Relaxed structures: Sc2TiPd3

In Sc2TiPd3, a fraction x of the Ti atoms was replaced by V. Every composition used one cell of 12 atoms with 2 of these sites, and the atoms and the lattice relaxed.

Sc2TiPd3 (P2/m), relaxed in r2SCAN:
{"group": "P2/m", "cell": {"a": 4.532, "b": 3.231, "c": 7.45, "beta": 107.58}, "sites": [["Pd", "1e", 0.5, 0.5, 0], ["Pd", "2n", 0.1445, 0.5, 0.2907], ["Sc", "2m", 0.3311, 0, 0.6616], ["Ti", "1a", 0, 0, 0]]}

Sc2TiPd3 (P2/m), relaxed in PBEsol:
{"group": "P2/m", "cell": {"a": 4.526, "b": 3.211, "c": 7.306, "beta": 107.91}, "sites": [["Pd", "1e", 0.5, 0.5, 0], ["Pd", "2n", 0.1481, 0.5, 0.2999], ["Sc", "2m", 0.3325, 0, 0.6633], ["Ti", "1a", 0, 0, 0]]}

Sc2TiPd3 (P2/m), relaxed in HSE06:
{"group": "P2/m", "cell": {"a": 4.533, "b": 3.237, "c": 7.466, "beta": 107.59}, "sites": [["Pd", "1e", 0.5, 0.5, 0], ["Pd", "2n", 0.1444, 0.5, 0.2891], ["Sc", "2m", 0.3317, 0, 0.6635], ["Ti", "1a", 0, 0, 0]]}

Sc4TiVPd6 (C2/m), spin-polarized, relaxed in PBEsol:
{"group": "C2/m", "cell": {"a": 8.929, "b": 6.615, "c": 7.098, "beta": 107.97}, "sites": [["Pd", "4e", 0.25, 0.25, 0], ["Pd", "8j", 0.0798, 0.2745, 0.3223], ["Sc", "4i", 0.1561, 0, 0.6769], ["Sc", "4i", 0.183, 0.5, 0.6739], ["Ti", "2b", 0, 0.5, 0], ["V", "2a", 0, 0, 0]]}

Sc2VPd3 (P2/m), spin-polarized, relaxed in r2SCAN:
{"group": "P2/m", "cell": {"a": 4.45, "b": 3.374, "c": 7.098, "beta": 108.08}, "sites": [["Pd", "1e", 0.5, 0.5, 0], ["Pd", "2n", 0.169, 0.5, 0.337], ["Sc", "2m", 0.3405, 0, 0.682], ["V", "1a", 0, 0, 0]]}

Sc2VPd3 (P2/m), spin-polarized, relaxed in PBEsol:
{"group": "P2/m", "cell": {"a": 4.398, "b": 3.377, "c": 6.969, "beta": 108.15}, "sites": [["Pd", "1e", 0.5, 0.5, 0], ["Pd", "2n", 0.1664, 0.5, 0.3312], ["Sc", "2m", 0.3396, 0, 0.6806], ["V", "1a", 0, 0, 0]]}

Sc2VPd3 (P2/m), spin-polarized, relaxed in HSE06:
{"group": "P2/m", "cell": {"a": 4.513, "b": 3.345, "c": 7.165, "beta": 107.92}, "sites": [["Pd", "1e", 0.5, 0.5, 0], ["Pd", "2n", 0.1718, 0.5, 0.3415], ["Sc", "2m", 0.3395, 0, 0.6807], ["V", "1a", 0, 0, 0]]}
